Orthorhombic Zr4TiPt from first principles

This crystal was derived from Ti5Pt (Cmmm) by replacing 80% of the Ti by Zr in an ordered pattern.

Method
VASP relaxed the cell in r2SCAN, with PBE PAW potentials (Ti_sv, Zr_sv, Pt), a 450 eV cutoff, Gaussian smearing of 0.1 eV. A copy was also relaxed with PBEsol (VASP) and the machine-learned potential PET-OMat-S.

Computing times, on virtual CPUs of a shared Intel Xeon server
Method | k-points | One run
r2SCAN (VASP) | 10×10×12 | not given
r2SCAN (GPAW) | 10×10×12 | 8.8 min on 8 CPUs
PBEsol (VASP) | 10×10×12 | not given
MS-B86bl (VASP) | 10×10×12 | not given
PET-OMat-S | n/a | under 1 s on 1 CPU
One run is the wall time to compute the 6-atom cell from scratch, at fixed geometry with those k-points, plus any analysis of its bands, orbitals and charges, which differs between methods.

The density of states is a broadened average over interpolated bands, and can be 20% or more from the value at the Fermi level itself.

Structure
data_Zr4TiPt
_symmetry_space_group_name_H-M 'Amm2'
_symmetry_Int_Tables_number 38
_cell_length_a 3.604
_cell_length_b 4.639
_cell_length_c 14.613
_cell_angle_alpha 90
_cell_angle_beta 90
_cell_angle_gamma 90
loop_
_atom_site_label
_atom_site_fract_x
_atom_site_fract_y
_atom_site_fract_z
Zr1 0 0 0.9978
Zr2 0 0 0.3475
Zr3 0 0 0.6568
Zr4 0.5 0 0.1788
Ti1 0.5 0 0.8195
Pt1 0.5 0 0.4996

Properties
Formation energy (eV/atom): r2SCAN gives −0.334, PBEsol gives −0.327, PET-OMat-S gives −0.318
Volume per atom (Å³): r2SCAN gives 20.36, PBEsol gives 19.63, PET-OMat-S gives 20.46
Bulk modulus (GPa): PET-OMat-S gives 105
Density of states within 0.4 eV of E_F (states/eV per atom): r2SCAN gives 1.11, PBEsol gives 1.20

It has no band gap in r2SCAN, and the states at the Fermi level are mainly Zr d and Ti d.

Stability
At 0 K, PET-OMat-S finds it unstable, with imaginary vibration in a supercell of 12 atoms (down to 27i cm⁻¹). Its r2SCAN energy of mixing from Ti5Pt and Zr5Pt in the Cmmm structure is +21 meV/atom.